Relaxed structures: RuN2

Hydrostatic pressure was applied to RuN2. The atoms and the lattice relaxed at each pressure.

RuN2 (Pnnm), relaxed in optB88-vdW (VASP):
{"group": "Pnnm", "cell": {"a": 4.103, "b": 4.916, "c": 2.718}, "sites": [["N", "4g", 0.1218, 0.4084, 0], ["Ru", "2a", 0, 0, 0]]}

RuN2 (Pnnm), at 3 GPa, relaxed in PBEsol (our DFT code):
{"group": "Pnnm", "cell": {"a": 4.053, "b": 4.845, "c": 2.662}, "sites": [["N", "4g", 0.1228, 0.4073, 0], ["Ru", "2a", 0, 0, 0]]}

RuN2 (Pnnm), at 3 GPa, relaxed in optB88-vdW (VASP):
{"group": "Pnnm", "cell": {"a": 4.093, "b": 4.902, "c": 2.705}, "sites": [["N", "4g", 0.122, 0.4081, 0], ["Ru", "2a", 0, 0, 0]]}

RuN2 (Pnnm), at 3 GPa, relaxed in r2SCAN (our DFT code):
{"group": "Pnnm", "cell": {"a": 4.058, "b": 4.873, "c": 2.698}, "sites": [["N", "4g", 0.122, 0.4087, 0], ["Ru", "2a", 0, 0, 0]]}

RuN2 (Pnnm), at 3 GPa, relaxed in r2SCAN-L (VASP):
{"group": "Pnnm", "cell": {"a": 4.079, "b": 4.897, "c": 2.71}, "sites": [["N", "4g", 0.1223, 0.4081, 0], ["Ru", "2a", 0, 0, 0]]}

RuN2 (Pnnm), at 3 GPa, relaxed in HSE06 (our DFT code):
{"group": "Pnnm", "cell": {"a": 4.024, "b": 4.855, "c": 2.678}, "sites": [["N", "4g", 0.122, 0.4092, 0], ["Ru", "2a", 0, 0, 0]]}

RuN2 (Pnnm), at 6 GPa, relaxed in PBEsol (our DFT code):
{"group": "Pnnm", "cell": {"a": 4.045, "b": 4.833, "c": 2.651}, "sites": [["N", "4g", 0.1229, 0.407, 0], ["Ru", "2a", 0, 0, 0]]}

RuN2 (Pnnm), at 6 GPa, relaxed in optB88-vdW (VASP):
{"group": "Pnnm", "cell": {"a": 4.085, "b": 4.888, "c": 2.692}, "sites": [["N", "4g", 0.1221, 0.4077, 0], ["Ru", "2a", 0, 0, 0]]}

RuN2 (Pnnm), at 6 GPa, relaxed in r2SCAN (our DFT code):
{"group": "Pnnm", "cell": {"a": 4.049, "b": 4.86, "c": 2.686}, "sites": [["N", "4g", 0.1221, 0.4084, 0], ["Ru", "2a", 0, 0, 0]]}

RuN2 (Pnnm), at 6 GPa, relaxed in r2SCAN-L (VASP):
{"group": "Pnnm", "cell": {"a": 4.07, "b": 4.884, "c": 2.697}, "sites": [["N", "4g", 0.1224, 0.4078, 0], ["Ru", "2a", 0, 0, 0]]}

RuN2 (Pnnm), at 6 GPa, relaxed in HSE06 (our DFT code):
{"group": "Pnnm", "cell": {"a": 4.019, "b": 4.842, "c": 2.664}, "sites": [["N", "4g", 0.1219, 0.4087, 0], ["Ru", "2a", 0, 0, 0]]}

RuN2 (Pnnm), at 9 GPa, relaxed in PBEsol (our DFT code):
{"group": "Pnnm", "cell": {"a": 4.038, "b": 4.822, "c": 2.64}, "sites": [["N", "4g", 0.1229, 0.4068, 0], ["Ru", "2a", 0, 0, 0]]}

RuN2 (Pnnm), at 9 GPa, relaxed in optB88-vdW (VASP):
{"group": "Pnnm", "cell": {"a": 4.076, "b": 4.876, "c": 2.68}, "sites": [["N", "4g", 0.1222, 0.4075, 0], ["Ru", "2a", 0, 0, 0]]}

RuN2 (Pnnm), at 9 GPa, relaxed in r2SCAN (our DFT code):
{"group": "Pnnm", "cell": {"a": 4.042, "b": 4.848, "c": 2.674}, "sites": [["N", "4g", 0.1222, 0.4081, 0], ["Ru", "2a", 0, 0, 0]]}

RuN2 (Pnnm), at 9 GPa, relaxed in r2SCAN-L (VASP):
{"group": "Pnnm", "cell": {"a": 4.061, "b": 4.87, "c": 2.685}, "sites": [["N", "4g", 0.1225, 0.4075, 0], ["Ru", "2a", 0, 0, 0]]}

RuN2 (Pnnm), at 9 GPa, relaxed in HSE06 (our DFT code):
{"group": "Pnnm", "cell": {"a": 4.014, "b": 4.829, "c": 2.651}, "sites": [["N", "4g", 0.122, 0.4083, 0], ["Ru", "2a", 0, 0, 0]]}
